Relaxed structures: Co2WSi2

In Co2WSi2, every Si atom was replaced by Al or Ge. Each began in the structure of Co2WSi2, and the atoms and the lattice relaxed within its symmetry.

Co2WSi2 (I4/mmm), relaxed in PBEsol (GPAW):
{"group": "I4/mmm", "cell": {"a": 3.518, "c": 9.831}, "sites": [["Co", "4d", 0, 0.5, 0.25], ["Si", "4e", 0, 0, 0.3834], ["W", "2a", 0, 0, 0]]}

Co2WSi2 (I4/mmm), relaxed in LDA (VASP):
{"group": "I4/mmm", "cell": {"a": 3.492, "c": 9.747}, "sites": [["Co", "4d", 0, 0.5, 0.25], ["Si", "4e", 0, 0, 0.3828], ["W", "2a", 0, 0, 0]]}

Co2WSi2 (I4/mmm), relaxed in HSE06 (our DFT code):
{"group": "I4/mmm", "cell": {"a": 3.506, "c": 9.723}, "sites": [["Co", "4d", 0, 0.5, 0.25], ["Si", "4e", 0, 0, 0.3813], ["W", "2a", 0, 0, 0]]}

Co2WAl2 (I4/mmm), spin-polarized, unstable to distortion according to a learned potential, relaxed in LDA (VASP):
{"group": "I4/mmm", "cell": {"a": 3.496, "c": 10.494}, "sites": [["Al", "4e", 0, 0, 0.3877], ["Co", "4d", 0, 0.5, 0.25], ["W", "2a", 0, 0, 0]]}

Co2WAl2 (I4/mmm), spin-polarized, unstable to distortion according to a learned potential, relaxed in r2SCAN (VASP) (doubtful):
{"group": "I4/mmm", "cell": {"a": 3.448, "c": 11.541}, "sites": [["Al", "4e", 0, 0, 0.3949], ["Co", "4d", 0, 0.5, 0.25], ["W", "2a", 0, 0, 0]]}

Co2WAl2 (I4/mmm), spin-polarized, unstable to distortion according to a learned potential, relaxed in HSE06 (our DFT code) (doubtful):
{"group": "I4/mmm", "cell": {"a": 3.473, "c": 11.546}, "sites": [["Al", "4e", 0, 0, 0.3958], ["Co", "4d", 0, 0.5, 0.25], ["W", "2a", 0, 0, 0]]}

Co2WGe2 (I4/mmm), unstable to distortion according to a learned potential, relaxed in LDA (VASP):
{"group": "I4/mmm", "cell": {"a": 3.561, "c": 10.163}, "sites": [["Co", "4d", 0, 0.5, 0.25], ["Ge", "4e", 0, 0, 0.3831], ["W", "2a", 0, 0, 0]]}

Co2WGe2 (I4/mmm), unstable to distortion according to a learned potential, relaxed in r2SCAN (VASP):
{"group": "I4/mmm", "cell": {"a": 3.594, "c": 10.27}, "sites": [["Co", "4d", 0, 0.5, 0.25], ["Ge", "4e", 0, 0, 0.383], ["W", "2a", 0, 0, 0]]}

Co2WGe2 (I4/mmm), unstable to distortion according to a learned potential, relaxed in HSE06 (our DFT code):
{"group": "I4/mmm", "cell": {"a": 3.585, "c": 10.183}, "sites": [["Co", "4d", 0, 0.5, 0.25], ["Ge", "4e", 0, 0, 0.3818], ["W", "2a", 0, 0, 0]]}
